Crystal record: Pd2Sn (P-62m)

The starting structure is a calculated one from the Alexandria database (agm002179959).

We optimised the atoms and lattice with plane-wave r2SCAN in our DFT code, keeping the symmetry. For comparison we relaxed it with PBEsol (our DFT code), the machine-learned potential PET-OMAD-S and the hybrid HISS (our DFT code).

Computing times, on virtual CPUs of a shared AMD EPYC server
Method | k-points | One run
r2SCAN (our DFT code) | 5×5×10 | 74 s on 1 CPU
r2SCAN (VASP) | 5×5×10 | not given
PBEsol (our DFT code) | 5×5×10 | 53 s on 1 CPU
r2SCAN-L (VASP) | 5×5×10 | not given
r2SCAN+SOC (our DFT code) | 5×5×10 | 93 s on 2 CPUs
HISS (our DFT code) | 5×5×10 | 64 s on 8 CPUs
HSE06 (our DFT code) | 5×5×10 | 77 s on 8 CPUs
PET-OMAD-S | n/a | under 1 s on 1 CPU
One run is the wall time to compute the 9-atom cell from scratch, at fixed geometry with those k-points, plus any analysis of its bands, orbitals and charges, which differs between methods.

HISS tends to make a metal's bands too wide and its moments too large, so a GGA is often nearer to measurement. HISS is a doubly range-separated hybrid on PBE, with exact exchange only at middle range. The density of states is a broadened average over interpolated bands, and can be 20% or more from the value at the Fermi level itself. The k-mesh alone can make changes of about 3% in the density of states, so its trend here is hardly resolved.

The crystal is hexagonal (P-62m). Its primitive cell in JSON:
{"lattice_angstrom": [[7.402, 0.0, 0.0], [-3.701, 6.4103, 0.0], [0.0, 0.0, 3.2224]], "species": ["Pd", "Pd", "Pd", "Pd", "Pd", "Pd", "Sn", "Sn", "Sn"], "fractional": [[0.0, 0.6246, 0.0], [0.6246, 0.0, 0.0], [0.3754, 0.3754, 0.0], [0.0, 0.2897, 0.5], [0.2897, 0.0, 0.5], [0.7103, 0.7103, 0.5], [0.0, 0.0, 0.0], [0.6667, 0.3333, 0.5], [0.3333, 0.6667, 0.5]]}

At 0 K, PBEsol finds no imaginary vibration at the zone centre.

Property | Method and value
Formation energy (eV/atom) | r2SCAN gives −0.531, PBEsol gives −0.567, PET-OMAD-S gives −0.567
Bulk modulus (GPa) | PBEsol gives 156, PET-OMAD-S gives 148
Density of states within 0.4 eV of E_F (states/eV per atom) | r2SCAN gives 0.28, PBEsol gives 0.29, HISS gives 0.21
Shear modulus (GPa) | PBEsol gives 45, PET-OMAD-S gives 49

The hybrid HSE06 in our DFT code disagrees on the formation energy, giving −0.740 eV/atom.